HAsTe3 (R-3)

HAsTe3 was modelled from HAsS3 (R-3; itself made from LiAsO3 by substitution) by replacing S by Te.

How was it computed?
We optimised the atoms and lattice with plane-wave PBE+D3(BJ) in GPAW, keeping the symmetry.

Computing times, on virtual CPUs of a shared server
Method | k-points | One run
PBE+D3(BJ) (GPAW) | 7×7×7 | 2.4 min on 6 CPUs
r2SCAN (VASP) | 7×7×7 | not given
HSE06 (VASP) | 4×4×4 | not given
One run is the wall time to compute the 10-atom cell from scratch, at fixed geometry with those k-points, plus any analysis of its bands, orbitals and charges, which differs between methods.

The cell's proportions changed by 48% as it relaxed. A machine-learned potential finds that this structure, once disturbed, distorts and gains at least 61 meV per atom. The density of states is a broadened average over interpolated bands, and can be 20% or more from the value at the Fermi level itself.

Where are the atoms?
Trigonal, R-3 (No. 148, hexagonal axes), with a = 7.145 Å, c = 15.422 Å
H 6c (0, 0, 0.0785)
Te 18f (0.0083, 0.3168, 0.1007)
As 6c (0, 0, 0.3317)

What does the calculation predict?
Method | Formation energy (eV/atom) | Volume per atom (Å³) | Density of states at E_F (states/eV per atom)
PBE+D3(BJ) | 0.246 | 22.73 | 0.49

It has no band gap in PBE+D3(BJ), and the states at the Fermi level are mainly Te p.

What is known of its stability?
At 0 K, local-orbital LDA in the program SIESTA finds it unstable, with imaginary vibration at the zone centre (down to 689i cm⁻¹). In PBE+D3(BJ) it is unstable against its elements.